Tetragonal CaSc2Pd3 from first principles

This crystal was built from CaSc2Pt3 (P4/mmm) by replacing Pt by Ni, then replacing Ni by Pd.

How was it computed?
The geometry is from r2SCAN (our DFT code, 500 eV cutoff) under symmetry constraints. Values from the hybrid HSE06 (our DFT code), PBEsol (our DFT code) and the machine-learned potential SevenNet-l3i5 follow a separate relaxation.

Computing times, on virtual CPUs of a shared AMD EPYC server
Method | k-points | One run
r2SCAN (our DFT code) | 11×11×4 | 36 s on 1 CPU
PBEsol (our DFT code) | 11×11×4 | 27 s on 1 CPU
r2SCAN+rVV10 (our DFT code) | 11×11×4 | 30 s on 1 CPU
TM (VASP) | 11×11×4 | not given
HSE06 (our DFT code) | 9×9×3 | 33 s on 4 CPUs
SevenNet-l3i5 | n/a | under 1 s on 1 CPU
One run is the wall time to compute the 6-atom cell from scratch, at fixed geometry with those k-points, plus any analysis of its bands, orbitals and charges, which differs between methods.

HSE06 tends to make a metal's bands too wide and its moments too large, so a GGA is often nearer to measurement. The density of states is a broadened average over interpolated bands, and can be 20% or more from the value at the Fermi level itself.

Where are the atoms?
The crystal is tetragonal (P4/mmm). Its primitive cell in POSCAR format:
CaSc2Pd3
1.0
3.3319 0 0
0 3.3319 0
0 0 10.3579
Ca Sc Pd
1 2 3
Direct
0 0 0
0 0 0.3402
0 0 0.6598
0.5 0.5 0.5
0.5 0.5 0.2008
0.5 0.5 0.7992

What does the calculation predict?
Formation energy (eV/atom): r2SCAN gives −0.865, HSE06 gives −0.969, PBEsol gives −0.828, SevenNet-l3i5 gives −0.862
Volume per atom (Å³): r2SCAN gives 19.16, HSE06 gives 19.46, PBEsol gives 18.66, SevenNet-l3i5 gives 19.62
Bulk modulus (GPa): HSE06 gives 80, PBEsol gives 90, SevenNet-l3i5 gives 83
Density of states at E_F (states/eV per atom): r2SCAN gives 0.58, HSE06 gives 0.49, PBEsol gives 0.60
Shear modulus (GPa): PBEsol gives 30, SevenNet-l3i5 gives 20
Debye temperature from elasticity (K): PBEsol gives 270, SevenNet-l3i5 gives 223
Highest phonon at Γ (cm⁻¹): r2SCAN gives 239, HSE06 gives 229, PBEsol gives 245, SevenNet-l3i5 gives 230

It has no band gap in r2SCAN. It has none in HSE06 either.

What is known of its stability?
At 0 K, r2SCAN finds no imaginary vibration at the zone centre.